Computed properties of Nb4CSb2P (P-3m1)

This crystal was modelled from Zr4CSb2P (P-3m1) by replacing Zr by Nb.

Method
We optimised the atoms and lattice with plane-wave r2SCAN in our DFT code, keeping the symmetry. For comparison we relaxed it with the hybrid HSE06 (our DFT code), PBEsol (our DFT code) and the machine-learned potential PET-OMat-S.

Computing times, on virtual CPUs of a shared Intel Xeon server
Method | k-points | One run
r2SCAN (our DFT code) | 12×12×3 | 89 s on 1 CPU
PBEsol (our DFT code) | 12×12×3 | 64 s on 1 CPU
OFR2 (VASP) | 12×12×3 | not given
LAK (VASP) | 12×12×3 | not given
HSE06 (our DFT code) | 10×10×3 | 46 s on 6 CPUs
PET-OMat-S | n/a | under 1 s on 1 CPU
One run is the wall time to compute the 8-atom cell from scratch, at fixed geometry with those k-points, plus any analysis of its bands, orbitals and charges, which differs between methods.

The formation energy's elemental references include diamond-cubic C and orthorhombic P. HSE06 tends to make a metal's bands too wide and its moments too large, so a GGA is often nearer to measurement. The density of states is a broadened average over interpolated bands, and can be 20% or more from the value at the Fermi level itself.

Structure
The crystal is trigonal (P-3m1). Its primitive cell in POSCAR format:
Nb4CSb2P
1.0
3.518 0 0
-1.759 3.0466 0
0 0 13.0223
C P Nb Sb
1 1 4 2
Direct
0 0 0
0 0 0.5
0.3333 0.6667 0.0783
0.6667 0.3333 0.9217
0.3333 0.6667 0.3994
0.6667 0.3333 0.6006
0.3333 0.6667 0.7589
0.6667 0.3333 0.2411

Properties
Property | r2SCAN | HSE06 | PBEsol | PET-OMat-S
Formation energy (eV/atom) | −0.514 | −0.552 | −0.505 | −0.417
Volume per atom (Å³) | 17.45 | 17.09 | 16.98 | 17.61
Bulk modulus (GPa) | n/a | n/a | 163 | 148
Density of states at E_F (states/eV per atom) | 0.51 | 0.40 | 0.54 | n/a
Shear modulus (GPa) | n/a | n/a | 75 | 63
Debye temperature from elasticity (K) | n/a | n/a | 396 | 365
Highest phonon at Γ (cm⁻¹) | n/a | 569 | 575 | 518

It has no band gap in r2SCAN, and the states at the Fermi level are mainly Nb d. It has none in HSE06 either.

Stability
At 0 K, PBEsol finds an imaginary vibration in a supercell of 256 atoms, which may only come from too few k-points, though PBEsol in the program VASP finds no imaginary vibration at the zone centre.